Crystal record: VCoB3 (Cmcm)

The starting structure is Materials Project mp-10057.

Method
VASP relaxed the atoms and the lattice in PBE, with PBE PAW potentials (B, V_pv, Co), a 520 eV cutoff, Gaussian smearing of 0.1 eV and 9×9×9 k-points along the computed cell's own vectors. The spins are collinear and spin–orbit coupling is left out, so no moment has an orbital part. An atom's moment is the part within a sphere round it, so the atoms' moments needn't add up to the cell's.

Computing times, on virtual CPUs of a shared server
Method | k-points | Work | Runs | Total CPU time
PBE (VASP) | 9×9×9 | 1 cell of 10 atoms, relaxed | 5 | 1.8 h
A total includes any relaxation, mostly from another method's geometry, and further runs for band edges, spin states, other properties or references, whose cells and meshes can differ.

The PBE formation energy is against the pure elements, each relaxed by the same method, and has no fitted corrections. In a test on known compounds, such values lay typically 0.05 eV per atom from measured enthalpies, and over 0.18 in one case of ten. It doesn't show whether the crystal is stable against other compounds.

Structure
The crystal is orthorhombic, Cmcm (No. 63), with a = 3.009 Å, b = 17.481 Å, c = 2.978 Å. These and the sites are of the conventional cell, and the computed one has 10 atoms.

Element | Site | Position | Spin moment in PBE (μB)
B | 4c | 0, 0.3753, 1/4 | 0.00
B | 4c | 0, 0.4750, 1/4 | 0.00
B | 4c | 0, 0.6792, 1/4 | 0.00
V | 4c | 0, 0.0744, 1/4 | 0.00
Co | 4c | 0, 0.2039, 3/4 | 0.00

Results
Net spin moment of the 10-atom cell: PBE gives 0.00 μB
Formation energy: PBE gives −0.620 eV/atom
Volume: PBE gives 7.83 Å³ per atom

In PBE the state given has no atom with a moment of 0.1 μB or more, and no gap or one of under 0.1 eV. Its spins started with sizes of 2.5 μB on V and 2.5 μB on Co. The crystal was first relaxed from a start with parallel spins, and two other patterns of signs were then tried at that geometry. Both ended with much the same moments as the first. An order that wasn't tried may lie lower. The relaxation kept the symmetry of the atoms and their starting spins. Any distortions of under 0.02 Å were then averaged out.

Experiment
The measured lattice constant a is 3.04 Å (Crystallography Open Database entry 1510897, 1973), while PBE gives 3.009 Å. The measured lattice constant b is 17.55 Å (Crystallography Open Database entry 1510897, 1973), while PBE gives 17.481 Å. The measured lattice constant c is 2.98 Å (Crystallography Open Database entry 1510897, 1973), while PBE gives 2.978 Å.